Relaxed structures: Cu2MnZrS4

In Cu2MnZrS4, every Zr atom was replaced by Ti, Sn or Hf. Each began in the structure of Cu2MnZrS4, and the atoms and the lattice relaxed within its symmetry.

Cu2MnZrS4 (Fmm2), spin-polarized, relaxed in r2SCAN:
{"group": "Fmm2", "cell": {"a": 7.787, "b": 7.791, "c": 10.71}, "sites": [["Cu", "8b", 0.25, 0.25, 0.25], ["Mn", "4a", 0, 0, 0], ["S", "8c", 0, 0.2471, 0.8664], ["S", "8d", 0.2472, 0, 0.1336], ["Zr", "4a", 0, 0, 0.4999]]}

Cu2MnZrS4 (Fmm2), spin-polarized, relaxed in HSE06:
{"group": "Fmm2", "cell": {"a": 7.885, "b": 7.886, "c": 10.753}, "sites": [["Cu", "8b", 0.25, 0.25, 0.25], ["Mn", "4a", 0, 0, 0.0001], ["S", "8c", 0, 0.2493, 0.3683], ["S", "8d", 0.2492, 0, 0.6317], ["Zr", "4a", 0, 0, 0.5]]}

Cu2MnZrS4 (Fmm2), spin-polarized, relaxed in HISS:
{"group": "Fmm2", "cell": {"a": 7.897, "b": 7.897, "c": 10.728}, "sites": [["Cu", "8b", 0.25, 0.25, 0.25], ["Mn", "4a", 0, 0, 0.0001], ["S", "8c", 0, 0.2482, 0.3685], ["S", "8d", 0.2482, 0, 0.6315], ["Zr", "4a", 0, 0, 0.5]]}

Cu2MnTiS4 (Fmm2), spin-polarized, relaxed in r2SCAN:
{"group": "Fmm2", "cell": {"a": 7.642, "b": 7.642, "c": 10.543}, "sites": [["Cu", "8b", 0.25, 0.25, 0.25], ["Mn", "4a", 0, 0, 0.9999], ["S", "8c", 0, 0.2413, 0.3708], ["S", "8d", 0.2415, 0, 0.6292], ["Ti", "4a", 0, 0, 0.5001]]}

Cu2MnTiS4 (Fmm2), spin-polarized, relaxed in HSE06:
{"group": "Fmm2", "cell": {"a": 7.729, "b": 7.729, "c": 10.583}, "sites": [["Cu", "8b", 0.25, 0.25, 0.25], ["Mn", "4a", 0, 0, 0.0002], ["S", "8c", 0, 0.2374, 0.3727], ["S", "8d", 0.2372, 0, 0.6273], ["Ti", "4a", 0, 0, 0.4999]]}

Cu2MnTiS4 (Fmm2), spin-polarized, relaxed in HISS:
{"group": "Fmm2", "cell": {"a": 7.734, "b": 7.735, "c": 10.553}, "sites": [["Cu", "8b", 0.25, 0.25, 0.25], ["Mn", "4a", 0, 0, 0.0001], ["S", "8c", 0, 0.236, 0.3729], ["S", "8d", 0.2358, 0, 0.6271], ["Ti", "4a", 0, 0, 0.4999]]}

Cu2MnSnS4 (Fmm2), spin-polarized, relaxed in PBEsol:
{"group": "Fmm2", "cell": {"a": 7.652, "b": 7.659, "c": 10.696}, "sites": [["Cu", "8b", 0.25, 0.25, 0.25], ["Mn", "4a", 0, 0, 0.9998], ["S", "8c", 0, 0.2423, 0.8644], ["S", "8d", 0.2413, 0, 0.1356], ["Sn", "4a", 0, 0, 0.5002]]}

Cu2MnSnS4 (Fmm2), spin-polarized, relaxed in r2SCAN:
{"group": "Fmm2", "cell": {"a": 7.755, "b": 7.758, "c": 10.8}, "sites": [["Cu", "8b", 0.25, 0.25, 0.25], ["Mn", "4a", 0, 0, 0.9999], ["S", "8c", 0, 0.2482, 0.8652], ["S", "8d", 0.248, 0, 0.1348], ["Sn", "4a", 0, 0, 0.5]]}

Cu2MnSnS4 (Fmm2), spin-polarized, relaxed in HSE06:
{"group": "Fmm2", "cell": {"a": 7.826, "b": 7.83, "c": 10.868}, "sites": [["Cu", "8b", 0.25, 0.25, 0.2499], ["Mn", "4a", 0, 0, 0], ["S", "8c", 0, 0.2481, 0.3674], ["S", "8d", 0.248, 0, 0.6328], ["Sn", "4a", 0, 0, 0.4999]]}

Cu2MnSnS4 (Fmm2), spin-polarized, relaxed in HISS:
{"group": "Fmm2", "cell": {"a": 7.819, "b": 7.819, "c": 10.819}, "sites": [["Cu", "8b", 0.25, 0.25, 0.2501], ["Mn", "4a", 0, 0, 0], ["S", "8c", 0, 0.2459, 0.3681], ["S", "8d", 0.2459, 0, 0.6318], ["Sn", "4a", 0, 0, 0.5]]}

Cu2MnHfS4 (Fmm2), spin-polarized, relaxed in r2SCAN:
{"group": "Fmm2", "cell": {"a": 7.77, "b": 7.772, "c": 10.69}, "sites": [["Cu", "8b", 0.25, 0.25, 0.25], ["Hf", "4a", 0, 0, 0.4999], ["Mn", "4a", 0, 0, 0], ["S", "8c", 0, 0.2498, 0.8674], ["S", "8d", 0.2498, 0, 0.1326]]}

Cu2MnHfS4 (Fmm2), spin-polarized, relaxed in HSE06:
{"group": "Fmm2", "cell": {"a": 7.871, "b": 7.871, "c": 10.754}, "sites": [["Cu", "8b", 0.25, 0.25, 0.25], ["Hf", "4a", 0, 0, 0.5], ["Mn", "4a", 0, 0, 0], ["S", "8c", 0, 0.2477, 0.369], ["S", "8d", 0.2476, 0, 0.631]]}

Cu2MnHfS4 (Fmm2), spin-polarized, relaxed in HISS:
{"group": "Fmm2", "cell": {"a": 7.88, "b": 7.88, "c": 10.729}, "sites": [["Cu", "8b", 0.25, 0.25, 0.25], ["Hf", "4a", 0, 0, 0.5], ["Mn", "4a", 0, 0, 0], ["S", "8c", 0, 0.2466, 0.3691], ["S", "8d", 0.2466, 0, 0.6308]]}

Cu2MnTiS4 (Fmm2), held on the lattice of Cu2MnZrS4, spin-polarized, relaxed in PBEsol:
{"group": "Fmm2", "cell": {"a": 7.63, "b": 7.645, "c": 10.646}, "sites": [["Cu", "8b", 0.25, 0.25, 0.2499], ["Mn", "4a", 0, 0, 0.0001], ["S", "8c", 0, 0.2441, 0.372], ["S", "8d", 0.2439, 0, 0.6282], ["Ti", "4a", 0, 0, 0.4998]]}

Cu2MnTiS4 (Fmm2), held on the lattice of Cu2MnZrS4, spin-polarized, relaxed in r2SCAN:
{"group": "Fmm2", "cell": {"a": 7.787, "b": 7.791, "c": 10.71}, "sites": [["Cu", "8b", 0.25, 0.25, 0.25], ["Mn", "4a", 0, 0, 0.0001], ["S", "8c", 0, 0.2395, 0.3719], ["S", "8d", 0.2394, 0, 0.6282], ["Ti", "4a", 0, 0, 0.4999]]}

Cu2MnTiS4 (Fmm2), held on the lattice of Cu2MnZrS4, spin-polarized, relaxed in HSE06:
{"group": "Fmm2", "cell": {"a": 7.885, "b": 7.886, "c": 10.753}, "sites": [["Cu", "8b", 0.25, 0.25, 0.25], ["Mn", "4a", 0, 0, 0.0001], ["S", "8c", 0, 0.2355, 0.3743], ["S", "8d", 0.2354, 0, 0.6257], ["Ti", "4a", 0, 0, 0.4999]]}

Cu2MnTiS4 (Fmm2), held on the lattice of Cu2MnZrS4, spin-polarized, relaxed in HISS:
{"group": "Fmm2", "cell": {"a": 7.897, "b": 7.897, "c": 10.727}, "sites": [["Cu", "8b", 0.25, 0.25, 0.25], ["Mn", "4a", 0, 0, 0.0001], ["S", "8c", 0, 0.2341, 0.3746], ["S", "8d", 0.234, 0, 0.6253], ["Ti", "4a", 0, 0, 0.4999]]}
